Relaxed structures: Hf3VC4

In Hf3VC4, one Hf atom in 12 was replaced by Mn, Y or Zr. All runs used one cell of 32 atoms, in which the atoms and the lattice relaxed.

Hf3VC4 (Pm-3m), relaxed in r2SCAN:
{"group": "Pm-3m", "cell": {"a": 4.539}, "sites": [["C", "1a", 0, 0, 0], ["C", "3c", 0, 0.5, 0.5], ["Hf", "3d", 0, 0, 0.5], ["V", "1b", 0.5, 0.5, 0.5]]}

Hf3VC4 (Pm-3m), relaxed in PBEsol:
{"group": "Pm-3m", "cell": {"a": 4.506}, "sites": [["C", "1a", 0, 0, 0], ["C", "3c", 0, 0.5, 0.5], ["Hf", "3d", 0, 0, 0.5], ["V", "1b", 0.5, 0.5, 0.5]]}

Hf3VC4 (Pm-3m), relaxed in HSE06:
{"group": "Pm-3m", "cell": {"a": 4.53}, "sites": [["C", "1a", 0, 0, 0], ["C", "3c", 0, 0.5, 0.5], ["Hf", "3d", 0, 0, 0.5], ["V", "1b", 0.5, 0.5, 0.5]]}

Hf3VC4 (Pm-3m), relaxed in HISS:
{"group": "Pm-3m", "cell": {"a": 4.517}, "sites": [["C", "1a", 0, 0, 0], ["C", "3c", 0, 0.5, 0.5], ["Hf", "3d", 0, 0, 0.5], ["V", "1b", 0.5, 0.5, 0.5]]}

Mn substituting for Hf in Hf3VC4 (Pm-3m), 1 in 12, spin-polarized, relaxed in r2SCAN:
{"group": "I4/mmm", "cell": {"a": 9.043, "c": 8.993}, "sites": [["C", "4d", 0, 0.5, 0.25], ["C", "4e", 0, 0, 0.2582], ["C", "8f", 0.25, 0.25, 0.25], ["C", "8i", 0, 0.249, 0], ["C", "8j", 0, 0.244, 0.5], ["Hf", "2a", 0, 0, 0], ["Hf", "4c", 0, 0.5, 0], ["Hf", "16n", 0, 0.2482, 0.2557], ["Mn", "2b", 0, 0, 0.5], ["V", "8h", 0.2406, 0.2406, 0]]}

Mn substituting for Hf in Hf3VC4 (Pm-3m), 1 in 12, spin-polarized, relaxed in PBEsol:
{"group": "I4/mmm", "cell": {"a": 8.969, "c": 8.914}, "sites": [["C", "4d", 0, 0.5, 0.25], ["C", "4e", 0, 0, 0.2585], ["C", "8f", 0.25, 0.25, 0.25], ["C", "8i", 0, 0.2495, 0], ["C", "8j", 0, 0.2419, 0.5], ["Hf", "2a", 0, 0, 0], ["Hf", "4c", 0, 0.5, 0], ["Hf", "16n", 0, 0.2481, 0.2547], ["Mn", "2b", 0, 0, 0.5], ["V", "8h", 0.2429, 0.2429, 0]]}

Mn substituting for Hf in Hf3VC4 (Pm-3m), 1 in 12, spin-polarized, relaxed in HSE06:
{"group": "I4/mmm", "cell": {"a": 9.024, "c": 8.985}, "sites": [["C", "4d", 0, 0.5, 0.25], ["C", "4e", 0, 0, 0.2585], ["C", "8f", 0.25, 0.25, 0.25], ["C", "8i", 0, 0.2486, 0], ["C", "8j", 0, 0.2445, 0.5], ["Hf", "2a", 0, 0, 0], ["Hf", "4c", 0, 0.5, 0], ["Hf", "16n", 0, 0.2483, 0.2561], ["Mn", "2b", 0, 0, 0.5], ["V", "8h", 0.2393, 0.2393, 0]]}

Mn substituting for Hf in Hf3VC4 (Pm-3m), 1 in 12, spin-polarized, relaxed in HISS (doubtful):
{"group": "I4/mmm", "cell": {"a": 9.094, "c": 8.929}, "sites": [["C", "4d", 0, 0.5, 0.25], ["C", "4e", 0, 0, 0.2542], ["C", "8f", 0.25, 0.25, 0.25], ["C", "8i", 0, 0.2505, 0], ["C", "8j", 0, 0.2429, 0.5], ["Hf", "2a", 0, 0, 0], ["Hf", "4c", 0, 0.5, 0], ["Hf", "16n", 0, 0.2484, 0.2511], ["Mn", "2b", 0, 0, 0.5], ["V", "8h", 0.249, 0.249, 0.5]]}

Y substituting for Hf in Hf3VC4 (Pm-3m), 1 in 12, relaxed in r2SCAN:
{"group": "I4/mmm", "cell": {"a": 9.115, "c": 9.144}, "sites": [["C", "4d", 0, 0.5, 0.25], ["C", "4e", 0, 0, 0.242], ["C", "8f", 0.25, 0.25, 0.25], ["C", "8i", 0, 0.2506, 0], ["C", "8j", 0, 0.257, 0.5], ["Hf", "2a", 0, 0, 0], ["Hf", "4c", 0, 0.5, 0], ["Hf", "16n", 0, 0.2503, 0.2491], ["V", "8h", 0.2493, 0.2493, 0], ["Y", "2b", 0, 0, 0.5]]}

Y substituting for Hf in Hf3VC4 (Pm-3m), 1 in 12, relaxed in PBEsol:
{"group": "I4/mmm", "cell": {"a": 9.045, "c": 9.073}, "sites": [["C", "4d", 0, 0.5, 0.25], ["C", "4e", 0, 0, 0.2426], ["C", "8f", 0.25, 0.25, 0.25], ["C", "8i", 0, 0.2504, 0], ["C", "8j", 0, 0.2566, 0.5], ["Hf", "2a", 0, 0, 0], ["Hf", "4c", 0, 0.5, 0], ["Hf", "16n", 0, 0.2504, 0.2492], ["V", "8h", 0.2491, 0.2491, 0], ["Y", "2b", 0, 0, 0.5]]}

Y substituting for Hf in Hf3VC4 (Pm-3m), 1 in 12, relaxed in HSE06:
{"group": "I4/mmm", "cell": {"a": 9.093, "c": 9.122}, "sites": [["C", "4d", 0, 0.5, 0.25], ["C", "4e", 0, 0, 0.2423], ["C", "8f", 0.25, 0.25, 0.25], ["C", "8i", 0, 0.2506, 0], ["C", "8j", 0, 0.2564, 0.5], ["Hf", "2a", 0, 0, 0], ["Hf", "4c", 0, 0.5, 0], ["Hf", "16n", 0, 0.2502, 0.2492], ["V", "8h", 0.2497, 0.2497, 0], ["Y", "2b", 0, 0, 0.5]]}

Y substituting for Hf in Hf3VC4 (Pm-3m), 1 in 12, relaxed in HISS:
{"group": "I4/mmm", "cell": {"a": 9.069, "c": 9.1}, "sites": [["C", "4d", 0, 0.5, 0.25], ["C", "4e", 0, 0, 0.2421], ["C", "8f", 0.25, 0.25, 0.25], ["C", "8i", 0, 0.2507, 0], ["C", "8j", 0, 0.2565, 0.5], ["Hf", "2a", 0, 0, 0], ["Hf", "4c", 0, 0.5, 0], ["Hf", "16n", 0, 0.2502, 0.2492], ["V", "8h", 0.2498, 0.2498, 0], ["Y", "2b", 0, 0, 0.5]]}

Zr substituting for Hf in Hf3VC4 (Pm-3m), 1 in 12, relaxed in r2SCAN:
{"group": "I4/mmm", "cell": {"a": 9.087, "c": 9.089}, "sites": [["C", "4d", 0, 0.5, 0.25], ["C", "4e", 0, 0, 0.2485], ["C", "8f", 0.25, 0.25, 0.25], ["C", "8i", 0, 0.25, 0], ["C", "8j", 0, 0.2514, 0.5], ["Hf", "2a", 0, 0, 0], ["Hf", "4c", 0, 0.5, 0], ["Hf", "16n", 0, 0.2501, 0.2497], ["V", "8h", 0.25, 0.25, 0], ["Zr", "2b", 0, 0, 0.5]]}

Zr substituting for Hf in Hf3VC4 (Pm-3m), 1 in 12, relaxed in PBEsol:
{"group": "I4/mmm", "cell": {"a": 9.019, "c": 9.022}, "sites": [["C", "4d", 0, 0.5, 0.25], ["C", "4e", 0, 0, 0.2486], ["C", "8f", 0.25, 0.25, 0.25], ["C", "8i", 0, 0.25, 0], ["C", "8j", 0, 0.2512, 0.5], ["Hf", "2a", 0, 0, 0], ["Hf", "4c", 0, 0.5, 0], ["Hf", "16n", 0, 0.2501, 0.2498], ["V", "8h", 0.2499, 0.2499, 0], ["Zr", "2b", 0, 0, 0.5]]}

Zr substituting for Hf in Hf3VC4 (Pm-3m), 1 in 12, relaxed in HSE06:
{"group": "I4/mmm", "cell": {"a": 9.065, "c": 9.067}, "sites": [["C", "4d", 0, 0.5, 0.25], ["C", "4e", 0, 0, 0.2489], ["C", "8f", 0.25, 0.25, 0.25], ["C", "8i", 0, 0.2501, 0], ["C", "8j", 0, 0.2509, 0.5], ["Hf", "2a", 0, 0, 0], ["Hf", "4c", 0, 0.5, 0], ["Hf", "16n", 0, 0.2501, 0.2497], ["V", "8h", 0.2498, 0.2498, 0.5], ["Zr", "2b", 0, 0, 0.5]]}

Zr substituting for Hf in Hf3VC4 (Pm-3m), 1 in 12, relaxed in HISS:
{"group": "I4/mmm", "cell": {"a": 9.041, "c": 9.042}, "sites": [["C", "4d", 0, 0.5, 0.25], ["C", "4e", 0, 0, 0.2489], ["C", "8f", 0.25, 0.25, 0.25], ["C", "8i", 0, 0.2501, 0], ["C", "8j", 0, 0.2509, 0.5], ["Hf", "2a", 0, 0, 0], ["Hf", "4c", 0, 0.5, 0], ["Hf", "16n", 0, 0.2501, 0.2497], ["V", "8h", 0.2498, 0.2498, 0.5], ["Zr", "2b", 0, 0, 0.5]]}
